Relaxed structures: HfZrTiNi4As4

In HfZrTiNi4As4, a fraction x of the As atoms was replaced by P. Every composition used one cell of 11 atoms with 4 of these sites, and the atoms and the lattice relaxed.

HfZrTiNi4As4 (Pm), relaxed in PBEsol (VASP):
{"group": "Pm", "cell": {"a": 6.231, "b": 3.731, "c": 7.144, "beta": 90.15}, "sites": [["As", "1a", 0.2426, 0, 0.3195], ["As", "1a", 0.7103, 0, 0.5889], ["As", "1b", 0.2436, 0.5, 0.8074], ["As", "1b", 0.6914, 0.5, 0.0554], ["Hf", "1a", 0.9984, 0, 0.0002], ["Ni", "1a", 0.1036, 0, 0.6337], ["Ni", "1a", 0.6165, 0, 0.2491], ["Ni", "1b", 0.3235, 0.5, 0.1294], ["Ni", "1b", 0.846, 0.5, 0.7518], ["Ti", "1b", 0.4452, 0.5, 0.5073], ["Zr", "1b", 0.9361, 0.5, 0.3783]]}

HfZrTiNi4As3P (Pm), relaxed in PBEsol (VASP):
{"group": "Pm", "cell": {"a": 6.209, "b": 3.681, "c": 7.116, "beta": 91.38}, "sites": [["As", "1a", 0.245, 0, 0.3241], ["As", "1b", 0.2423, 0.5, 0.8087], ["As", "1b", 0.6879, 0.5, 0.0506], ["Hf", "1a", 0.9964, 0, 0.0001], ["Ni", "1a", 0.0957, 0, 0.6351], ["Ni", "1a", 0.6185, 0, 0.2555], ["Ni", "1b", 0.3252, 0.5, 0.1323], ["Ni", "1b", 0.8329, 0.5, 0.7429], ["P", "1a", 0.7226, 0, 0.5791], ["Ti", "1b", 0.4555, 0.5, 0.5155], ["Zr", "1b", 0.9352, 0.5, 0.3773]]}

HfZrTiNi4As2P2 (Pm), relaxed in PBEsol (VASP):
{"group": "Pm", "cell": {"a": 6.113, "b": 3.668, "c": 7.049, "beta": 90.71}, "sites": [["As", "1a", 0.7074, 0, 0.4098], ["As", "1b", 0.2478, 0.5, 0.1908], ["Hf", "1a", 0.995, 0, 0.9948], ["Ni", "1a", 0.1094, 0, 0.3742], ["Ni", "1a", 0.6077, 0, 0.7612], ["Ni", "1b", 0.3312, 0.5, 0.8647], ["Ni", "1b", 0.8397, 0.5, 0.2379], ["P", "1a", 0.2432, 0, 0.6851], ["P", "1b", 0.6957, 0.5, 0.9364], ["Ti", "1b", 0.4403, 0.5, 0.4993], ["Zr", "1b", 0.9398, 0.5, 0.6246]]}

HfZrTiNi4AsP3 (Pm), relaxed in PBEsol (VASP):
{"group": "Pm", "cell": {"a": 6.076, "b": 3.624, "c": 7.018, "beta": 90.51}, "sites": [["As", "1b", 0.2478, 0.5, 0.8111], ["Hf", "1a", 0.9922, 0, 0.004], ["Ni", "1a", 0.1033, 0, 0.6277], ["Ni", "1a", 0.6106, 0, 0.2458], ["Ni", "1b", 0.3321, 0.5, 0.1385], ["Ni", "1b", 0.8263, 0.5, 0.7525], ["P", "1a", 0.2452, 0, 0.3186], ["P", "1a", 0.7197, 0, 0.5807], ["P", "1b", 0.6921, 0.5, 0.0592], ["Ti", "1b", 0.4492, 0.5, 0.5085], ["Zr", "1b", 0.9389, 0.5, 0.3747]]}

HfZrTiNi4P4 (Pm), relaxed in PBEsol (VASP):
{"group": "Pm", "cell": {"a": 6.056, "b": 3.611, "c": 6.932, "beta": 90.72}, "sites": [["Hf", "1a", 0.9964, 0, 0.0033], ["Ni", "1a", 0.1131, 0, 0.6343], ["Ni", "1a", 0.61, 0, 0.2447], ["Ni", "1b", 0.3297, 0.5, 0.1275], ["Ni", "1b", 0.8315, 0.5, 0.7524], ["P", "1a", 0.2483, 0, 0.3197], ["P", "1a", 0.7209, 0, 0.5814], ["P", "1b", 0.2305, 0.5, 0.8089], ["P", "1b", 0.691, 0.5, 0.0564], ["Ti", "1b", 0.4456, 0.5, 0.5176], ["Zr", "1b", 0.9403, 0.5, 0.3749]]}
